Relaxed structures: BaO2

In BaO2, every O atom was replaced by S or Se. Each began in the structure of BaO2, and the atoms and the lattice relaxed within its symmetry.

BaO2 (I4/mmm), relaxed in PBEsol (VASP):
{"group": "I4/mmm", "cell": {"a": 3.773, "c": 6.752}, "sites": [["Ba", "2a", 0, 0, 0], ["O", "4e", 0, 0, 0.3905]]}

BaO2 (I4/mmm), relaxed in AM05 (ABINIT):
{"group": "I4/mmm", "cell": {"a": 3.817, "c": 6.846}, "sites": [["Ba", "2a", 0, 0, 0], ["O", "4e", 0, 0, 0.3927]]}

BaSe2 (I4/mmm), unstable to distortion according to a learned potential, relaxed in PBEsol (VASP):
{"group": "I4/mmm", "cell": {"a": 4.368, "c": 10.005}, "sites": [["Ba", "2a", 0, 0, 0], ["Se", "4e", 0, 0, 0.3798]]}

BaSe2 (I4/mmm), unstable to distortion according to a learned potential, relaxed in AM05 (ABINIT) (doubtful: it relaxed to a cell whose proportions differ from the given one's by over 8%):
{"group": "I4/mmm", "cell": {"a": 4.406, "c": 11.461}, "sites": [["Ba", "2a", 0, 0, 0], ["Se", "4e", 0, 0, 0.3952]]}
